Relaxed structures from a DFT study of H on O's site in ZrSiO4 (I41/amd)

They can include metastable forms and reference structures, such as a clean host or a free molecule. Learned potentials proposed many of the starting structures, and made any amorphous part.

A periodic cell (HO167Si42Zr42, atomic moments summing to 0.7 μB), relaxed in r2SCAN:
252
Lattice="-13.2452 0 5.988 -6.6226 -13.2452 0 3.3113 3.3113 14.9701" pbc="T T T"
O -4.535 -8.282 0.326
Si -3.309 -4.97 0.745
O -6.624 -10.46 1.156
H -6.64 -12.824 1.594
O -9.911 -12.806 1.831
O -3.314 -6.189 1.818
O -3.303 -3.748 1.816
Si -6.622 -4.978 2.242
Zr -3.305 -1.654 2.243
Si -6.629 -11.548 2.344
O -1.217 -1.617 2.643
O -7.841 -8.304 2.674
O -5.406 -8.303 2.673
O -5.398 -1.656 2.669
O -12.031 -11.59 3.319
O -7.841 -4.973 3.314
O -5.402 -4.97 3.313
O -7.86 -11.487 3.394
O -5.392 -11.496 3.388
Si -6.623 -8.282 3.75
Zr -9.932 -4.971 3.738
Zr -3.312 -4.967 3.738
Si -6.618 -1.659 3.74
Zr -9.943 -11.587 3.76
O -9.951 -9.496 4.172
O -9.932 -7.061 4.167
O -3.316 -7.057 4.166
O -9.927 -2.879 4.163
O -3.302 -2.873 4.161
O -3.308 -0.433 4.17
O -13.25 -9.509 4.813
O -13.248 -7.076 4.811
O -6.623 -7.052 4.809
O -6.62 -2.878 4.812
O -6.622 -0.44 4.813
O -0.002 -0.415 4.809
O -6.621 -9.478 4.851
Zr -13.253 -11.597 5.24
Si -9.938 -8.277 5.243
Zr -13.246 -5 5.228
Zr -6.622 -4.966 5.236
Si -9.923 -1.657 5.232
Si -3.308 -1.655 5.237
Zr -6.624 -11.571 5.286
O -17.785 -11.628 5.661
O -15.343 -11.595 5.668
O -11.163 -11.591 5.672
O -8.722 -11.591 5.693
O -11.156 -4.974 5.661
O -8.714 -4.967 5.663
O -4.53 -4.962 5.659
O -2.091 -4.961 5.658
O -15.341 -8.285 6.31
O -11.158 -8.278 6.315
O -8.719 -8.277 6.315
O -4.528 -8.278 6.314
O -11.149 -1.657 6.296
O -8.71 -1.652 6.311
O -4.529 -1.658 6.309
O -2.09 -1.653 6.311
Si -16.568 -11.593 6.736
Zr -13.249 -8.295 6.738
Zr -6.623 -8.271 6.743
Si -9.936 -4.968 6.734
Si -3.31 -4.964 6.732
Zr -13.243 -1.741 6.663
Zr -6.619 -1.659 6.738
Si -9.947 -11.591 6.75
O -13.248 -10.377 7.164
O -6.623 -10.367 7.181
O -13.246 -6.211 7.159
O -6.621 -6.184 7.158
O -13.243 -3.787 7.155
O -6.623 -3.748 7.16
O -6.627 0.431 7.165
O 0 0.435 7.173
O -16.563 -10.37 7.806
O -9.946 -10.37 7.82
O -9.934 -6.185 7.809
O -3.31 -6.184 7.801
O -9.94 -3.747 7.804
O -3.311 -3.746 7.807
O -9.956 0.439 7.818
O -3.325 0.434 7.82
Si -13.248 -11.595 8.238
Zr -16.558 -8.281 8.235
Zr -9.936 -8.278 8.238
Zr -3.309 -8.278 8.224
Si -13.244 -4.998 8.236
Si -6.622 -4.966 8.233
Zr -9.936 -1.654 8.232
Zr -3.311 -1.656 8.236
Si 0 1.653 8.247
O -12.026 -1.611 8.63
O -14.467 -8.285 8.659
O -12.027 -8.285 8.661
O -7.844 -8.274 8.657
O -5.403 -8.276 8.658
O -7.844 -1.656 8.659
O -5.404 -1.659 8.658
O -1.219 -1.657 8.656
O -14.466 -11.589 9.31
O -12.028 -11.593 9.311
O -14.465 -4.978 9.304
O -12.025 -4.979 9.305
O -7.842 -4.966 9.304
O -5.402 -4.968 9.305
O -1.222 1.649 9.312
O 1.223 1.652 9.313
Zr -16.554 -11.587 9.747
Si -13.247 -8.28 9.733
Si -6.625 -8.279 9.729
Zr -9.932 -4.966 9.729
Zr -3.31 -4.965 9.724
Si -6.624 -1.657 9.731
Si 0 -1.658 9.728
Si -13.244 -1.624 9.707
Zr -3.314 1.655 9.738
O -3.31 -7.057 10.137
O -16.545 -9.495 10.159
O -9.931 -9.498 10.159
O -9.932 -7.058 10.156
O -9.943 -2.873 10.15
O -3.312 -2.875 10.153
O -9.935 -0.434 10.157
O -3.312 -0.437 10.157
O -13.245 -9.497 10.808
O -6.634 -9.502 10.796
O -13.246 -7.057 10.802
O -6.628 -7.059 10.801
O -13.243 -2.856 10.775
O -6.624 -2.877 10.803
O -6.623 -0.438 10.804
O 0.003 -0.44 10.803
Si -16.554 -8.275 11.228
Si -9.931 -8.277 11.229
Si -3.312 -8.282 11.198
Zr -13.244 -4.958 11.222
Zr -6.62 -4.969 11.227
Si -9.935 -1.655 11.226
Si -3.312 -1.657 11.228
Zr -6.622 1.654 11.231
Zr -0.002 1.652 11.227
O -11.152 -4.965 11.649
O -4.53 -4.962 11.647
O -2.093 -4.962 11.647
O -17.772 -11.597 11.677
O -15.332 -11.594 11.657
O -8.712 -4.967 11.65
O -4.532 1.656 11.655
O -2.093 1.653 11.654
O 2.092 1.666 11.652
O -15.335 -8.274 12.3
O -11.151 -8.277 12.3
O -8.712 -8.278 12.302
O -4.547 -8.294 12.25
O -11.154 -1.653 12.299
O -8.715 -1.66 12.298
O -4.532 -1.656 12.299
O -2.091 -1.656 12.298
Zr -13.241 -8.276 12.725
Zr -6.624 -8.285 12.72
Si -9.933 -4.968 12.721
Si -3.311 -4.946 12.721
Zr -13.244 -1.653 12.716
Zr -6.622 -1.659 12.725
Zr -0.002 -1.661 12.722
Si -9.924 1.65 12.735
Si -3.311 1.656 12.726
O -6.632 -10.376 13.14
O -13.244 -6.182 13.142
O -6.619 -3.752 13.149
O -13.245 -3.743 13.138
O -6.622 0.433 13.149
O -0.002 0.432 13.147
O -13.243 -10.371 13.152
O -6.613 -6.194 13.151
O -16.546 -10.373 13.8
O -9.933 -10.37 13.798
O -9.931 -6.188 13.794
O -3.311 -6.15 13.806
O -9.933 -3.749 13.793
O -3.311 -3.731 13.796
O -9.921 0.431 13.808
O -3.31 0.436 13.798
Zr -3.311 -8.26 14.129
Zr -9.931 -8.279 14.221
Si -13.245 -4.962 14.214
Si -6.619 -4.972 14.221
Zr -9.934 -1.66 14.221
Zr -3.312 -1.655 14.222
Si -6.62 1.653 14.221
Si -0.006 1.654 14.216
O -14.461 -8.277 14.642
O -12.022 -8.276 14.641
O -7.837 -8.283 14.65
O -5.394 -8.315 14.644
O -12.025 -1.658 14.644
O -7.842 -1.662 14.645
O -5.402 -1.658 14.646
O -1.219 -1.657 14.645
O -14.464 -4.963 15.287
O -12.026 -4.963 15.288
O -7.841 -4.97 15.291
O -5.401 -4.972 15.296
O -5.4 1.649 15.293
O -7.838 1.652 15.296
O -1.22 1.659 15.294
O 1.219 1.655 15.28
Si -13.241 -8.279 15.714
Si -6.612 -8.282 15.718
Zr -9.935 -4.971 15.712
Zr -3.313 -4.996 15.718
Si -6.622 -1.661 15.717
Zr -9.929 1.653 15.717
Zr -3.311 1.652 15.719
O -16.555 -9.5 16.119
O -9.934 -9.501 16.143
O -9.936 -7.062 16.141
O -9.934 -2.882 16.136
O -3.311 -2.893 16.145
O -9.933 -0.44 16.148
O -3.309 -0.445 16.141
O -13.232 -9.502 16.782
O -13.24 -7.06 16.786
O -6.62 -7.059 16.788
O -13.247 -2.878 16.789
O -6.618 -2.881 16.789
O -6.626 -0.442 16.79
Si -9.936 -8.281 17.215
Zr -13.249 -4.97 17.21
Zr -6.623 -4.971 17.215
Si -9.934 -1.665 17.212
Zr -6.618 1.652 17.209
O -11.157 -4.977 17.636
O -8.717 -4.975 17.636
O -4.526 1.649 17.636
O -8.71 1.666 17.639
O -15.321 -8.294 18.238
O -11.157 -8.282 18.287
O -11.154 -1.674 18.284
O -8.714 -1.675 18.284
Zr -13.245 -8.285 18.706
Si -9.937 -4.982 18.706
Si -9.932 1.658 18.707
O -13.257 -6.195 19.137
O -13.249 -3.754 19.135
O -6.609 2.869 19.125
O -9.932 0.408 19.752
O -9.932 2.85 19.818
Si -13.251 -4.974 20.208
O -12.022 -1.664 20.631

A periodic cell (HO63Si16Zr16, charge -1), relaxed in r2SCAN:
96
Lattice="6.6226 -6.6226 5.988 6.6226 6.6226 5.988 -6.6226 -6.6226 5.988" pbc="T T T"
O -1.214 -1.618 2.65
O 1.214 -1.618 2.65
Si 0 -1.657 3.732
Zr 3.275 1.659 3.744
O 3.298 -2.879 4.163
O 3.296 -0.433 4.167
O 0 -2.909 4.773
O 0 -0.466 4.837
Zr -0.002 -5.084 5.2
Si 3.302 -1.658 5.23
O -4.53 -4.994 5.671
O -2.093 -4.973 5.669
O 2.092 -4.973 5.667
O 4.53 -4.993 5.67
O 2.093 1.646 5.694
O 4.528 1.67 5.658
O 2.092 -1.66 6.308
O 4.535 -1.652 6.28
Si -3.318 -4.966 6.743
Si 3.317 -4.966 6.742
Zr -0.001 -1.706 6.721
Zr 6.623 -1.621 6.709
Si 3.321 1.667 6.744
Zr 6.623 4.965 6.712
H 6.622 -6.281 6.965
O 6.623 -3.821 7.041
O 0 -6.197 7.144
O 0.001 -3.767 7.141
O 6.622 0.464 7.1
O 6.623 2.878 7.168
O -3.311 -6.181 7.818
O 3.311 -6.18 7.817
O -3.341 -3.736 7.804
O 3.338 -3.737 7.803
O 3.297 0.45 7.81
O 3.326 2.886 7.814
Zr -3.316 -8.268 8.23
Zr 3.316 -8.266 8.232
Si 0 -4.976 8.22
Zr 3.335 -1.633 8.227
Si 6.622 1.639 8.22
O 5.352 -1.446 8.624
O 7.894 -1.443 8.624
O -1.229 -8.278 8.667
O 1.229 -8.278 8.667
Si 6.623 -4.02 8.658
O -1.223 -1.682 8.657
O 1.223 -1.681 8.657
O -1.224 -4.968 9.291
O 1.223 -4.968 9.291
O 7.84 -4.918 9.35
O 5.401 1.623 9.29
O 7.843 1.624 9.291
O 5.403 -4.914 9.351
Si 6.623 -1.907 9.638
Si 0 -8.294 9.722
Zr 3.347 -4.962 9.734
Si 0 -1.677 9.716
Zr 3.312 1.649 9.74
Zr 9.934 1.649 9.737
O 3.324 -9.501 10.152
O 3.327 -7.055 10.155
O 3.348 -2.865 10.159
O 9.895 -2.865 10.159
O 3.28 -0.424 10.165
O 9.965 -0.424 10.165
O 0 -9.511 10.786
O -0.001 -7.065 10.789
O -0.001 -2.886 10.8
O 6.624 -0.553 10.756
O -0.001 -0.464 10.801
O 6.621 -2.889 11.024
Si 3.32 -8.28 11.218
Zr 0.001 -4.968 11.209
Si 3.313 -1.645 11.228
Si 9.932 -1.644 11.228
Zr 0.001 -11.634 11.267
Zr 6.621 -5.022 11.311
O 2.094 -4.953 11.647
O 4.53 -4.977 11.682
O 2.087 -8.275 12.268
O 4.531 -8.283 12.296
O 2.08 -1.657 12.287
O 11.165 -1.657 12.288
O 4.507 -1.634 12.325
O 8.739 -1.634 12.325
Si 3.301 -4.955 12.732
Zr 6.622 -1.669 12.721
O 6.623 -6.228 13.185
O 6.624 -3.781 13.227
O 3.325 -6.172 13.798
O 3.296 -3.737 13.802
Zr 3.288 -8.253 14.214
Si 6.623 -5.01 14.264
O 5.397 -5.01 15.32
O 7.849 -5.01 15.32

A periodic cell (HO63Si16Zr16, charge +1), relaxed in HSE06:
96
Lattice="6.6226 -6.6226 5.988 6.6226 6.6226 5.988 -6.6226 -6.6226 5.988" pbc="T T T"
O -1.198 -1.63 2.637
O 1.199 -1.638 2.638
Si 0 -1.645 3.744
Zr 3.326 1.654 3.743
O 3.315 -2.878 4.162
O 3.302 -0.446 4.163
O -0.004 -2.868 4.808
O 0.005 -0.432 4.816
Zr -0.001 -4.96 5.244
Si 3.308 -1.662 5.242
O -4.572 -5.007 5.682
O -2.115 -4.962 5.653
O 2.115 -4.958 5.651
O 4.572 -5.01 5.682
O 2.099 1.658 5.659
O 4.535 1.651 5.657
O 2.094 -1.661 6.325
O 4.532 -1.665 6.311
Si -3.327 -4.971 6.735
Si 3.327 -4.971 6.735
Zr 6.623 -1.651 6.734
Zr 0 -1.646 6.75
Si 3.316 1.654 6.734
Zr 6.623 4.813 6.745
O 0.001 -6.167 7.141
O 6.62 -3.827 7.102
O 0 -3.736 7.16
O 6.624 0.416 7.153
O 6.621 2.826 7.15
H 6.636 -6.17 7.378
O -3.323 -6.185 7.815
O 3.316 -6.186 7.813
O -3.315 -3.753 7.81
O 3.319 -3.754 7.811
O 3.317 0.44 7.814
O 3.326 2.871 7.812
Zr -3.301 -8.278 8.231
Zr 3.3 -8.278 8.233
Si 0 -4.958 8.226
Zr 3.306 -1.659 8.238
Si 6.623 1.613 8.243
Si 6.625 -4.927 8.271
O -1.216 -8.26 8.641
O 1.215 -8.262 8.64
O 5.412 -1.676 8.641
O 7.834 -1.679 8.642
O -1.211 -1.608 8.688
O 1.212 -1.609 8.688
O -1.214 -4.97 9.305
O 1.214 -4.969 9.305
O 5.398 -4.971 9.303
O 7.848 -4.957 9.308
O 5.408 1.642 9.31
O 7.838 1.645 9.31
Si 0 -8.252 9.71
Zr 3.298 -4.97 9.732
Si 6.622 -1.66 9.725
Zr 3.324 1.647 9.725
Zr 9.922 1.648 9.723
Si 0 -1.612 9.772
O 3.31 -9.502 10.151
O 3.317 -7.069 10.15
O 3.3 -2.873 10.152
O 9.949 -2.873 10.152
O 3.314 -0.44 10.152
O 9.93 -0.439 10.152
O 0 -9.477 10.779
O 0 -7.059 10.805
O -0.001 -2.868 10.813
O 6.619 -2.875 10.801
O 6.624 -0.439 10.796
O 0 -0.421 10.915
Zr 0 -11.515 11.117
Si 3.314 -8.284 11.23
Zr 0 -4.992 11.203
Zr 6.622 -4.964 11.241
Si 3.303 -1.656 11.228
Si 9.942 -1.656 11.228
O 2.087 -4.971 11.646
O 4.524 -4.966 11.645
O 2.091 -8.29 12.299
O 4.53 -8.279 12.312
O 4.519 -1.657 12.304
O 8.725 -1.661 12.303
O 2.079 -1.65 12.306
O 11.165 -1.649 12.307
Si 3.307 -4.969 12.721
Zr 6.622 -1.642 12.706
O 6.623 -6.173 13.133
O 6.623 -3.737 13.132
O 3.306 -6.183 13.802
O 3.299 -3.751 13.799
Zr 3.316 -8.281 14.224
Si 6.623 -4.954 14.195
O 5.411 -4.953 15.279
O 7.836 -4.953 15.279

A periodic cell (HO63Si16Zr16, net moment 1 μB), relaxed in HSE06:
96
Lattice="6.6226 -6.6226 5.988 6.6226 6.6226 5.988 -6.6226 -6.6226 5.988" pbc="T T T"
O -1.213 -1.627 2.632
O 1.214 -1.621 2.632
Si 0 -1.627 3.713
Zr 3.317 1.659 3.749
O 3.311 -2.872 4.158
O 3.313 -0.44 4.162
O 0.002 -2.852 4.789
O -0.002 -0.419 4.8
Zr 0 -4.953 5.232
Si 3.313 -1.657 5.236
O -4.528 -5.002 5.651
O -2.093 -4.963 5.661
O 2.095 -4.965 5.66
O 4.53 -5.002 5.652
O 2.105 1.655 5.682
O 4.536 1.653 5.655
O 2.095 -1.652 6.31
O 4.529 -1.664 6.313
Si -3.318 -4.97 6.73
Si 3.32 -4.97 6.73
Zr 0 -1.651 6.716
Zr 6.624 -1.688 6.733
Si 3.327 1.654 6.742
Zr 6.624 4.869 6.66
O 0 -6.172 7.144
O 6.624 -3.839 7.141
O 0.001 -3.74 7.146
O 6.624 2.829 7.141
O 6.622 0.405 7.161
H 6.604 -6.206 7.616
O -3.332 -6.18 7.816
O 3.336 -6.178 7.818
O -3.314 -3.751 7.805
O 3.313 -3.75 7.804
O 3.341 0.434 7.812
O 3.336 2.874 7.812
Zr -3.316 -8.275 8.228
Zr 3.317 -8.275 8.231
Si 0 -4.958 8.222
Zr 3.312 -1.661 8.23
Si 6.623 1.623 8.232
Si 6.62 -4.915 8.336
O -1.217 -8.268 8.648
O 1.217 -8.266 8.648
O -1.216 -1.648 8.648
O 1.216 -1.647 8.648
O 5.41 -1.686 8.651
O 7.836 -1.685 8.651
O -1.217 -4.969 9.296
O 1.217 -4.971 9.296
O 7.837 1.649 9.309
O 5.409 1.651 9.308
O 5.391 -4.864 9.386
O 7.853 -4.875 9.381
Si 0 -8.262 9.723
Zr 3.305 -4.963 9.741
Si 0 -1.66 9.722
Si 6.623 -1.654 9.732
Zr 3.316 1.65 9.73
Zr 9.931 1.649 9.729
O 3.311 -9.495 10.145
O 3.298 -2.872 10.149
O 3.327 -0.443 10.14
O 9.92 -0.444 10.14
O 3.312 -7.061 10.151
O 9.946 -2.872 10.15
O 0.001 -9.454 10.818
O -0.001 -7.049 10.799
O 0 -2.904 10.776
O 6.626 -2.846 10.836
O 0 -0.484 10.849
O 6.623 -0.425 10.793
Zr 0.002 -11.571 11.13
Si 3.311 -8.28 11.223
Zr 0 -4.999 11.212
Si 3.316 -1.654 11.22
Si 9.93 -1.654 11.221
Zr 6.622 -4.946 11.261
O 2.086 -4.971 11.644
O 4.518 -4.967 11.672
O 2.094 -8.286 12.3
O 4.528 -8.278 12.298
O 2.093 -1.653 12.287
O 4.525 -1.651 12.303
O 11.153 -1.653 12.288
O 8.722 -1.648 12.305
Si 3.295 -4.969 12.731
Zr 6.623 -1.639 12.72
O 6.623 -6.186 13.123
O 6.624 -3.743 13.143
O 3.282 -6.189 13.8
O 3.285 -3.748 13.801
Zr 3.311 -8.284 14.215
Si 6.623 -4.974 14.198
O 5.387 -4.991 15.243
O 7.859 -4.992 15.242

A periodic cell (HO63Si16Zr16, charge -1), relaxed in HSE06:
96
Lattice="6.6226 -6.6226 5.988 6.6226 6.6226 5.988 -6.6226 -6.6226 5.988" pbc="T T T"
O -1.255 -1.716 2.72
O 1.203 -1.553 2.685
Zr 3.252 1.65 3.731
Si -0.02 -1.644 3.759
O 3.285 -2.866 4.172
O 3.316 -0.438 4.163
O 0.039 -2.869 4.825
O -0.056 -0.447 4.852
Zr 0.02 -4.967 5.237
Si 3.302 -1.65 5.245
O -4.441 -4.836 5.591
O -2.048 -4.956 5.675
O 2.104 -4.976 5.673
O 4.528 -4.985 5.654
O 2.073 1.651 5.656
O 4.502 1.654 5.657
O 4.518 -1.671 6.323
O 2.088 -1.632 6.326
H -5.716 -6.311 6.579
Si 3.326 -4.965 6.746
Si -3.285 -4.942 6.726
Zr -0.015 -1.652 6.746
Si 3.293 1.656 6.732
Zr 6.611 -1.704 6.751
Zr 6.635 5.246 6.816
O 6.616 -3.954 7.144
O 0.006 -6.184 7.164
O 0.005 -3.749 7.169
O 6.613 0.431 7.17
O 6.638 2.893 7.154
O -3.322 -6.181 7.777
O 3.307 -6.168 7.839
O -3.318 -3.75 7.828
O 3.296 -3.737 7.809
O 3.309 0.44 7.812
O 3.289 2.874 7.806
Zr -3.313 -8.277 8.228
Zr 3.315 -8.267 8.24
Si 6.491 -5.269 8.203
Si -0.018 -4.968 8.247
Zr 3.291 -1.653 8.246
Si 6.631 1.68 8.22
O -1.241 -1.671 8.633
O 7.821 -1.693 8.644
O -1.223 -8.28 8.669
O 1.208 -8.275 8.671
O 5.398 -1.686 8.653
O 1.192 -1.626 8.672
O 7.781 -5.076 9.29
O -1.251 -4.979 9.301
O 1.196 -4.962 9.324
O 5.417 1.67 9.311
O 7.843 1.657 9.315
O 5.36 -4.901 9.389
Si -0.044 -1.668 9.736
Si 6.614 -1.671 9.732
Zr 3.335 1.678 9.721
Zr 9.943 1.654 9.745
Si -0.007 -8.268 9.752
Zr 3.299 -4.957 9.757
O 3.313 -9.477 10.136
O 3.303 -2.855 10.148
O 9.917 -0.446 10.146
O 3.293 -7.05 10.173
O 9.922 -2.87 10.171
O 3.307 -0.426 10.171
O 0 -9.491 10.829
O -0.015 -7.063 10.835
O -0.032 -2.88 10.782
O 6.637 -2.867 10.823
O -0.132 -0.419 10.772
O 6.622 -0.441 10.794
Zr 0.061 -11.612 11.23
Si 3.295 -8.278 11.23
Zr 6.595 -4.963 11.205
Si 3.312 -1.654 11.239
Si 9.937 -1.646 11.243
Zr -0.022 -4.918 11.257
O 2.087 -4.963 11.66
O 4.515 -4.952 11.688
O 2.081 -8.296 12.311
O 4.51 -8.295 12.306
O 2.12 -1.709 12.325
O 4.543 -1.658 12.304
O 8.712 -1.646 12.312
O 11.137 -1.596 12.332
Si 3.291 -4.962 12.745
Zr 6.628 -1.655 12.735
O 6.607 -6.183 13.151
O 6.629 -3.743 13.151
O 3.293 -6.189 13.808
O 3.301 -3.751 13.827
Zr 3.297 -8.281 14.227
Si 6.617 -4.963 14.22
O 7.842 -4.974 15.29
O 5.397 -4.946 15.285

A periodic cell (HO63Si16Zr16, charge -2, net moment 1 μB), relaxed in HSE06:
96
Lattice="6.6226 -6.6226 5.988 6.6226 6.6226 5.988 -6.6226 -6.6226 5.988" pbc="T T T"
O -1.254 -1.676 2.74
O 1.252 -1.623 2.744
Zr 3.27 1.652 3.732
Si -0.005 -1.655 3.762
O 3.31 -2.869 4.166
O 3.329 -0.436 4.164
O 0.014 -2.878 4.835
O -0.028 -0.455 4.855
Zr 0.014 -4.975 5.23
Si 3.315 -1.652 5.237
O 4.494 -4.952 5.622
O -4.429 -4.82 5.573
O 4.502 1.639 5.643
O -2.045 -4.963 5.675
O 2.087 -4.971 5.674
O 2.08 1.66 5.664
O 4.522 -1.673 6.323
O 2.096 -1.644 6.309
H -5.676 -6.11 6.705
Si 3.318 -4.958 6.737
Si -3.287 -4.936 6.72
Zr -0.005 -1.658 6.742
Zr 6.617 -1.737 6.746
Si 3.305 1.657 6.728
Zr 6.62 5.538 6.896
O 0.008 -6.195 7.143
O 6.617 2.824 7.119
O 6.612 -3.943 7.157
O 0.004 -3.758 7.177
O 6.622 0.367 7.192
O -3.32 -6.169 7.78
O 3.315 -6.165 7.824
O -3.304 -3.741 7.821
O 3.303 -3.736 7.808
O 3.322 0.437 7.801
O 3.311 2.877 7.799
Zr -3.328 -8.27 8.222
Zr 3.329 -8.262 8.229
Si 6.539 -5.295 8.192
Si -0.008 -4.989 8.243
Zr 3.299 -1.653 8.239
Si 6.628 1.645 8.204
O -1.226 -1.642 8.627
O 1.211 -1.635 8.634
O -1.218 -8.282 8.659
O 1.214 -8.283 8.665
O 5.4 -1.709 8.658
O 7.835 -1.716 8.651
O -1.252 -5.029 9.277
O 1.224 -5.02 9.292
O 7.806 -5.035 9.315
O 5.419 1.652 9.309
O 7.84 1.652 9.309
O 5.378 -4.925 9.38
Si -0.004 -8.273 9.748
Zr 3.315 -4.957 9.747
Si -0.011 -1.7 9.722
Si 6.621 -1.684 9.728
Zr 3.331 1.68 9.716
Zr 9.939 1.663 9.735
O 3.327 -9.473 10.129
O 9.911 -0.439 10.141
O 3.294 -7.049 10.168
O 3.28 -2.851 10.159
O 9.951 -2.862 10.171
O 3.317 -0.424 10.155
O -0.014 -2.995 10.632
O -0.009 -9.493 10.825
O -0.005 -7.074 10.833
O 6.634 -2.872 10.827
O -0.027 -0.452 10.752
O 6.626 -0.45 10.782
Zr 0.033 -11.636 11.24
Si 3.303 -8.276 11.223
Zr 6.608 -4.97 11.194
Si 3.296 -1.636 11.243
Si 9.943 -1.635 11.244
Zr -0.012 -4.924 11.258
O 2.102 -4.974 11.648
O 4.525 -4.954 11.68
O 2.093 -8.304 12.306
O 4.517 -8.287 12.301
O 4.54 -1.661 12.294
O 8.707 -1.656 12.302
O 2.111 -1.621 12.335
O 11.132 -1.556 12.335
Si 3.299 -4.963 12.734
Zr 6.624 -1.665 12.731
O 6.616 -6.187 13.137
O 6.625 -3.747 13.15
O 3.294 -6.189 13.798
O 3.306 -3.749 13.811
Zr 3.311 -8.278 14.226
Si 6.625 -4.974 14.214
O 5.398 -4.972 15.271
O 7.861 -4.984 15.26

A periodic cell (HO63Si16Zr16, charge -3), relaxed in HSE06:
96
Lattice="6.6226 -6.6226 5.988 6.6226 6.6226 5.988 -6.6226 -6.6226 5.988" pbc="T T T"
Zr -0.006 -0.989 0.918
O -1.265 -1.687 2.744
O 1.277 -1.683 2.763
Si -0.001 -1.647 3.746
Zr 3.255 1.655 3.734
O 3.316 -2.865 4.16
O 3.327 -0.433 4.17
O -0.001 -2.872 4.834
O -0.017 -0.456 4.851
Zr 0.005 -4.969 5.225
Si 3.316 -1.653 5.234
O 4.453 -4.904 5.594
O -4.428 -4.835 5.567
O 4.5 1.637 5.639
O -2.049 -4.964 5.678
O 2.066 -4.968 5.679
O 2.079 1.661 5.674
O 2.095 -1.651 6.304
O 4.517 -1.674 6.326
Si 3.307 -4.955 6.733
Si -3.294 -4.94 6.72
Zr 6.618 -1.777 6.747
Zr -0.005 -1.653 6.737
Si 3.309 1.656 6.728
H -5.595 -6.046 6.909
O 0.002 -6.194 7.142
O 6.613 2.785 7.109
O 6.642 -3.89 7.185
O -0.002 -3.755 7.176
O 6.621 0.336 7.204
O -3.297 -6.166 7.79
O 3.297 -6.165 7.815
O -3.307 -3.738 7.815
O 3.3 -3.736 7.807
O 3.331 0.431 7.794
O 3.315 2.876 7.796
Si 6.555 -5.341 8.139
Zr -3.343 -8.269 8.22
Zr 3.335 -8.264 8.223
Si -0.009 -4.988 8.242
Zr 3.301 -1.653 8.237
Si 6.623 1.62 8.203
O -1.223 -1.633 8.633
O 1.215 -1.637 8.627
O -1.22 -8.28 8.657
O 1.214 -8.286 8.665
O 5.397 -1.715 8.666
O 7.843 -1.711 8.665
O -1.252 -5.028 9.273
O 1.231 -5.025 9.28
O 7.814 -4.998 9.336
O 5.413 1.643 9.31
O 7.838 1.646 9.308
O 5.381 -4.937 9.362
Si -0.007 -8.27 9.749
Zr 3.331 -4.959 9.738
Si -0.002 -1.7 9.727
Si 6.62 -1.681 9.729
Zr 3.314 1.678 9.715
Zr 9.939 1.673 9.727
O 3.323 -9.476 10.131
O 3.324 -0.428 10.148
O 9.907 -0.433 10.141
O 3.296 -7.051 10.166
O 3.276 -2.852 10.161
O 9.953 -2.856 10.169
O -0.006 -3.015 10.605
O -0.026 -9.48 10.829
O -0.002 -7.061 10.82
O 6.625 -2.865 10.831
O 0.007 -0.454 10.752
O 6.62 -0.446 10.782
Si 3.303 -8.278 11.222
Zr 6.613 -4.967 11.166
Si 3.295 -1.634 11.242
Si 9.936 -1.631 11.243
Zr -0.005 -11.662 11.288
Zr -0.011 -4.928 11.257
O 2.106 -4.981 11.641
O 4.527 -4.955 11.671
O 2.097 -8.303 12.307
O 4.518 -8.285 12.299
O 4.542 -1.662 12.288
O 8.693 -1.659 12.294
O 2.117 -1.599 12.336
O 11.113 -1.554 12.337
Si 3.303 -4.966 12.726
Zr 6.618 -1.668 12.736
O 6.613 -6.189 13.128
O 6.619 -3.748 13.151
O 3.294 -6.193 13.789
O 3.311 -3.752 13.802
Zr 3.312 -8.277 14.227
Si 6.626 -4.979 14.213
O 7.878 -4.997 15.232
O 5.39 -4.987 15.258
